Relaxed structures: KSbTe2

In KSbTe2, every K atom was replaced by Na, Rb or Cs. Each began in the structure of KSbTe2, and the atoms and the lattice relaxed within its symmetry.

KSbTe2 (R3m), relaxed in PBEsol (Quantum ESPRESSO):
{"group": "R3m", "cell": {"a": 4.407, "c": 24.757}, "sites": [["K", "3a", 0, 0, 0.0001], ["Sb", "3a", 0, 0, 0.1676], ["Te", "3a", 0, 0, 0.57], ["Te", "3a", 0, 0, 0.7649]]}

KSbTe2 (R3m), relaxed in r2SCAN+D4 (VASP):
{"group": "R3m", "cell": {"a": 4.442, "c": 24.943}, "sites": [["K", "3a", 0, 0, 0.0001], ["Sb", "3a", 0, 0, 0.1676], ["Te", "3a", 0, 0, 0.5701], ["Te", "3a", 0, 0, 0.7648]]}

KSbTe2 (R3m), relaxed in HSE03 (VASP):
{"group": "R3m", "cell": {"a": 4.45, "c": 25.093}, "sites": [["K", "3a", 0, 0, 0], ["Sb", "3a", 0, 0, 0.8324], ["Te", "3a", 0, 0, 0.2338], ["Te", "3a", 0, 0, 0.4312]]}

NaSbTe2 (R3m), relaxed in r2SCAN+D4 (VASP):
{"group": "R3m", "cell": {"a": 4.349, "c": 23.325}, "sites": [["Na", "3a", 0, 0, 0.9998], ["Sb", "3a", 0, 0, 0.1676], ["Te", "3a", 0, 0, 0.5773], ["Te", "3a", 0, 0, 0.7578]]}

NaSbTe2 (R3m), relaxed in HSE03 (VASP):
{"group": "R3m", "cell": {"a": 4.356, "c": 23.429}, "sites": [["Na", "3a", 0, 0, 0.0003], ["Sb", "3a", 0, 0, 0.8323], ["Te", "3a", 0, 0, 0.2407], ["Te", "3a", 0, 0, 0.4241]]}

RbSbTe2 (R3m), relaxed in r2SCAN+D4 (VASP):
{"group": "R3m", "cell": {"a": 4.478, "c": 25.773}, "sites": [["Rb", "3a", 0, 0, 0.0002], ["Sb", "3a", 0, 0, 0.1675], ["Te", "3a", 0, 0, 0.5672], ["Te", "3a", 0, 0, 0.7677]]}

RbSbTe2 (R3m), relaxed in HSE03 (VASP):
{"group": "R3m", "cell": {"a": 4.484, "c": 25.867}, "sites": [["Rb", "3a", 0, 0, 0.0001], ["Sb", "3a", 0, 0, 0.1676], ["Te", "3a", 0, 0, 0.566], ["Te", "3a", 0, 0, 0.7689]]}

CsSbTe2 (R3m), relaxed in PBEsol (Quantum ESPRESSO):
{"group": "R3m", "cell": {"a": 4.469, "c": 26.413}, "sites": [["Cs", "3a", 0, 0, 0.0003], ["Sb", "3a", 0, 0, 0.1675], ["Te", "3a", 0, 0, 0.5645], ["Te", "3a", 0, 0, 0.7704]]}

CsSbTe2 (R3m), relaxed in r2SCAN+D4 (VASP):
{"group": "R3m", "cell": {"a": 4.506, "c": 26.862}, "sites": [["Cs", "3a", 0, 0, 0.9998], ["Sb", "3a", 0, 0, 0.8325], ["Te", "3a", 0, 0, 0.2291], ["Te", "3a", 0, 0, 0.4361]]}

CsSbTe2 (R3m), relaxed in HSE03 (VASP):
{"group": "R3m", "cell": {"a": 4.519, "c": 26.805}, "sites": [["Cs", "3a", 0, 0, 0.0001], ["Sb", "3a", 0, 0, 0.1676], ["Te", "3a", 0, 0, 0.5631], ["Te", "3a", 0, 0, 0.7718]]}

RbSbTe2 (R3m), held on the lattice of KSbTe2, relaxed in r2SCAN (VASP):
{"group": "R3m", "cell": {"a": 4.466, "c": 25.062}, "sites": [["Rb", "3a", 0, 0, 0.0002], ["Sb", "3a", 0, 0, 0.1676], ["Te", "3a", 0, 0, 0.5681], ["Te", "3a", 0, 0, 0.7667]]}

RbSbTe2 (R3m), held on the lattice of KSbTe2, relaxed in PBEsol (Quantum ESPRESSO):
{"group": "R3m", "cell": {"a": 4.407, "c": 24.757}, "sites": [["Rb", "3a", 0, 0, 0.9998], ["Sb", "3a", 0, 0, 0.8324], ["Te", "3a", 0, 0, 0.2338], ["Te", "3a", 0, 0, 0.4314]]}

RbSbTe2 (R3m), held on the lattice of KSbTe2, relaxed in r2SCAN+D4 (VASP):
{"group": "R3m", "cell": {"a": 4.442, "c": 24.945}, "sites": [["Rb", "3a", 0, 0, 0.9998], ["Sb", "3a", 0, 0, 0.8324], ["Te", "3a", 0, 0, 0.2337], ["Te", "3a", 0, 0, 0.4315]]}

RbSbTe2 (R3m), held on the lattice of KSbTe2, relaxed in HSE03 (VASP):
{"group": "R3m", "cell": {"a": 4.45, "c": 25.09}, "sites": [["Rb", "3a", 0, 0, 0.0001], ["Sb", "3a", 0, 0, 0.1676], ["Te", "3a", 0, 0, 0.5673], ["Te", "3a", 0, 0, 0.7675]]}

RbSbTe2 (R3m), held on the lattice of KSbTe2, relaxed in HSE06 (VASP):
{"group": "R3m", "cell": {"a": 4.444, "c": 25.075}, "sites": [["Rb", "3a", 0, 0, 0.0001], ["Sb", "3a", 0, 0, 0.1676], ["Te", "3a", 0, 0, 0.5673], ["Te", "3a", 0, 0, 0.7676]]}
